Tetragonal ScRu2Co from first principles

This crystal was modelled from ZrIr2Co (P4/mmm) by replacing Zr by Sc, then replacing Ir by Ru.

The geometry is from PBEsol (VASP, 500 eV cutoff) under symmetry constraints. Single-point runs followed with the hybrid HSE06 (our DFT code) and r2SCAN (Quantum ESPRESSO).

Computing times, on virtual CPUs of a shared AMD EPYC server
Method | k-points | One run
PBEsol (VASP) | 9×9×10 | not given
r2SCAN (Quantum ESPRESSO) | 9×9×10 | 6.2 min on 8 CPUs
HSE06 (our DFT code) | 7×7×8 | not given
PBEsol+DMFT (w2dynamics) | 16×16×16 | not given
One run is the wall time to compute the 4-atom cell from scratch, at fixed geometry with those k-points, plus any analysis of its bands, orbitals and charges, which differs between methods. DMFT's k-points and times are for primitive cells, which can have fewer atoms, and one run covers its bands and all the iterations of its loop.

A machine-learned potential finds that this structure, once disturbed, distorts and gains at least 120 meV per atom. The Fermi velocity is from interpolated bands, which at times puts it 10 to 20% too low. HSE06 tends to make a metal's bands too wide and its moments too large, so a GGA is often nearer to measurement. The density of states is a broadened average over interpolated bands, and can be 20% or more from the value at the Fermi level itself. Bulk ScRu2Co was computed with parallel spins. At its relaxed geometry under PBEsol, the lower of two antiparallel starts ends within 15 meV per magnetic atom, so the true order is left open.

The crystal is tetragonal (P4/mmm). Its primitive cell in POSCAR format:
ScRu2Co
1.0
0 0 3.7766
-3.7766 0 0
0 -3.8501 0
Co Sc Ru
1 1 2
Direct
0.5 0.5 0
0 0 0
0 0.5 0.5
0.5 0 0.5

Formation energy (eV/atom): PBEsol gives −0.013
Spin moment per atom (μB): PBEsol gives 0.13, HSE06 gives 0.61, r2SCAN gives 0.54
Volume per atom (Å³): PBEsol gives 13.73
Density of states at E_F (states/eV per atom): PBEsol gives 1.42, HSE06 gives 0.64, r2SCAN gives 0.91
Mean Fermi velocity (10⁵ m/s): PBEsol gives 3.1, r2SCAN gives 4.2

It has no band gap in PBEsol, and the states at the Fermi level are mainly Ru d and Co d. It has none in HSE06 either. VdW-DF2 in the program VASP disagrees on the volume per atom, giving 15.37 Å³. RPA@PBEsol in the program VASP has no result, as its orbitals don't keep the cell's spin state. The machine-learned potential SevenNet-l3i5 has no result, as it relaxes the crystal to another structure. Dynamical mean-field theory (PBEsol+DMFT in w2dynamics; U = 7.3 eV and J = 0.88 eV on Co d; U = 4.7 eV and J = 0.62 eV on Ru d) describes the paramagnet at 600 K. Such results depend on U and J. The paramagnet is a Fermi liquid. It has a mass enhancement of 1.5 and no large unscreened d moment.